Relaxed structures: MgNiCr4O8

Biaxial strain was applied to MgNiCr4O8 in the (111) plane. Positive strain is tensile. The atoms and the rest of the lattice relaxed, so that the only stress is the imposed one.

MgNiCr4O8 (F-43m), +1.2% biaxial strain in the (111) plane, spin-polarized, relaxed in PBEsol (Quantum ESPRESSO):
{"group": "R3m", "cell": {"a": 5.932, "c": 14.151}, "sites": [["Cr", "3a", 0, 0, 0.3753], ["Cr", "9b", 0.1668, 0.3336, 0.2083], ["Mg", "3a", 0, 0, 0.9978], ["Ni", "3a", 0, 0, 0.7517], ["O", "3a", 0, 0, 0.137], ["O", "3a", 0, 0, 0.6125], ["O", "9b", 0.034, 0.517, 0.1293], ["O", "9b", 0.1834, 0.3667, 0.9543]]}

MgNiCr4O8 (F-43m), +2.4% biaxial strain in the (111) plane, spin-polarized, relaxed in PBEsol (Quantum ESPRESSO):
{"group": "R3m", "cell": {"a": 6.003, "c": 14.034}, "sites": [["Cr", "3a", 0, 0, 0.6252], ["Cr", "9b", 0.1667, 0.3334, 0.4584], ["Mg", "3a", 0, 0, 0.0031], ["Ni", "3a", 0, 0, 0.247], ["O", "3a", 0, 0, 0.3862], ["O", "3a", 0, 0, 0.8628], ["O", "9b", 0.0339, 0.517, 0.3794], ["O", "9b", 0.1842, 0.3684, 0.2041]]}

MgNiCr4O8 (F-43m), +3.6% biaxial strain in the (111) plane, spin-polarized, relaxed in PBEsol (Quantum ESPRESSO):
{"group": "R3m", "cell": {"a": 6.073, "c": 13.891}, "sites": [["Cr", "3a", 0, 0, 0.6252], ["Cr", "9b", 0.1667, 0.3335, 0.4584], ["Mg", "3a", 0, 0, 0.0046], ["Ni", "3a", 0, 0, 0.2459], ["O", "3a", 0, 0, 0.386], ["O", "3a", 0, 0, 0.8628], ["O", "9b", 0.0348, 0.5174, 0.3796], ["O", "9b", 0.1847, 0.3694, 0.2038]]}

MgNiCr4O8 (F-43m), +3.6% biaxial strain in the (111) plane, other dimensions held, spin-polarized, relaxed in PBEsol (Quantum ESPRESSO):
{"group": "R3m", "cell": {"a": 6.073, "c": 14.359}, "sites": [["Cr", "3a", 0, 0, 0.6252], ["Cr", "9b", 0.1668, 0.3337, 0.4583], ["Mg", "3a", 0, 0, 0.0019], ["Ni", "3a", 0, 0, 0.2487], ["O", "3a", 0, 0, 0.3871], ["O", "3a", 0, 0, 0.8618], ["O", "9b", 0.0363, 0.5182, 0.3797], ["O", "9b", 0.1856, 0.3712, 0.2037]]}
